Relaxed structures: CuZnO2

One point defect at a time was put into CuZnO2: O vacancy (next to 3 Cu and 1 Zn); Cu vacancy; Cu-on-Zn antisite. The perfect cell has 36 atoms. Its lattice was held, and the atoms relaxed.

CuZnO2 (P3m1), relaxed in LDA (VASP):
{"group": "P3m1", "cell": {"a": 3.143, "c": 5.195}, "sites": [["Cu", "1a", 0, 0, 0.5023], ["O", "1a", 0, 0, 0.1212], ["O", "1b", "1/3", "2/3", 0.6185], ["Zn", "1b", "1/3", "2/3", 0.9974]]}

A neutral O vacancy (next to 3 Cu and 1 Zn) in CuZnO2 (P3m1), 36-atom cell, relaxed in LDA (VASP):
{"group": "R3m", "cell": {"a": 9.428, "c": 15.584}, "sites": [["Cu", "9b", 0.0731, 0.5366, 0.3755], ["Cu", "9b", 0.0925, 0.5463, 0.7352], ["Cu", "9b", 0.1104, 0.5552, 0.0511], ["O", "3a", 0, 0, 0.0864], ["O", "3a", 0, 0, 0.4227], ["O", "9b", 0.1043, 0.5521, 0.6015], ["O", "9b", 0.1093, 0.2186, 0.5908], ["O", "9b", 0.1109, 0.2219, 0.2587], ["O", "18c", 0.0117, 0.3409, 0.4303], ["Zn", "3a", 0, 0, 0.2148], ["Zn", "3a", 0, 0, 0.547], ["Zn", "3a", 0, 0, 0.9389], ["Zn", "18c", 0.0019, 0.331, 0.8878]]}

A neutral Cu vacancy in CuZnO2 (P3m1), 36-atom cell, relaxed in LDA (VASP):
35
Lattice="-4.7139 -2.7216 5.1946 0 5.4431 5.1946 -4.7139 2.7216 -5.1946" pbc="T T T"
Zn -7.893 0.897 0.056
Zn -1.561 0.896 0.058
Zn -4.727 6.38 0.056
Zn -4.727 0.81 0.151
Zn -6.385 3.682 0.151
Zn -3.069 3.682 0.151
O -4.727 2.724 0.437
O -7.695 1.01 1.942
O -1.755 1.009 1.944
O -4.726 6.152 1.942
O -4.727 0.751 2.198
O -6.435 3.711 2.198
O -3.018 3.711 2.198
Cu -4.727 2.725 2.339
Cu -6.383 -0.092 2.578
Cu -3.071 -0.091 2.577
Cu -7.996 2.698 2.576
Cu -1.461 2.698 2.577
Cu -6.339 5.568 2.576
Cu -3.116 5.567 2.578
O -4.727 2.725 4.273
O -6.339 -0.013 4.557
O -3.115 -0.012 4.557
O -7.904 2.696 4.555
O -1.551 2.697 4.557
O -6.291 5.49 4.555
O -3.162 5.489 4.557
Zn -4.727 0.928 5.016
Zn -6.284 3.623 5.012
Zn -3.172 3.623 5.016
O -4.728 0.951 7.022
O -6.265 3.612 7.018
O -3.192 3.612 7.022
Cu -4.73 2.726 7.723
O -4.727 2.724 9.705

A neutral Cu-on-Zn antisite in CuZnO2 (P3m1), 36-atom cell, relaxed in LDA (VASP):
{"group": "R3m", "cell": {"a": 9.428, "c": 15.584}, "sites": [["Cu", "3a", 0, 0, 0.8819], ["Cu", "9b", 0.1084, 0.5542, 0.0585], ["Cu", "9b", 0.1089, 0.2178, 0.0548], ["Cu", "9b", 0.1102, 0.2204, 0.7209], ["O", "3a", 0, 0, 0.099], ["O", "3a", 0, 0, 0.4264], ["O", "3a", 0, 0, 0.7623], ["O", "9b", 0.1095, 0.2189, 0.9304], ["O", "9b", 0.1096, 0.5548, 0.9306], ["O", "9b", 0.111, 0.222, 0.595], ["O", "18c", 0.002, 0.3349, 0.7619], ["Zn", "3a", 0, 0, 0.2252], ["Zn", "3a", 0, 0, 0.5526], ["Zn", "18c", 0.0001, 0.3348, 0.5547]]}
